Cd2AsCl (R3m)

This crystal was built from Cd2PI (R3m; itself made from CdTe by substitution) by replacing I by Cl, then replacing P by As.

Structure relaxed by PBEsol in the program VASP. Relaxed separately: the machine-learned potential PET-OMat-S.

Computing times, on virtual CPUs of a shared server
Method | k-points | One run
PBEsol (VASP) | 11×11×11 | 4 min on 1 CPU
r2SCAN+rVV10 (VASP) | 11×11×11 | 8.8 min on 2 CPUs
PET-OMat-S | n/a | under 1 s on 1 CPU
One run is the wall time to compute the 4-atom cell from scratch, at fixed geometry with those k-points, plus any analysis of its bands, orbitals and charges, which differs between methods.

Property | Method and value
Formation energy (eV/atom) | PBEsol gives −0.324, PET-OMat-S gives −0.461
Volume per atom (Å³) | PBEsol gives 28.96, PET-OMat-S gives 31.29
Bulk modulus (GPa) | PET-OMat-S gives 24
Highest TO phonon at Γ (cm⁻¹) | PBEsol gives 211, PET-OMat-S gives 202

It has no band gap in PBEsol.

At 0 K, PBEsol finds no imaginary vibration at the zone centre.

The crystal is trigonal (R3m). Its primitive cell in extended XYZ format, in Å:
4
Lattice="-4.4243 0 0 2.2122 -3.8316 0 2.2122 1.2772 6.8323" pbc="T T T"
As 0 -2.554 4.062
Cd 0 -2.554 6.594
Cd 2.212 -1.277 3.86
Cl -2.212 -1.277 0.856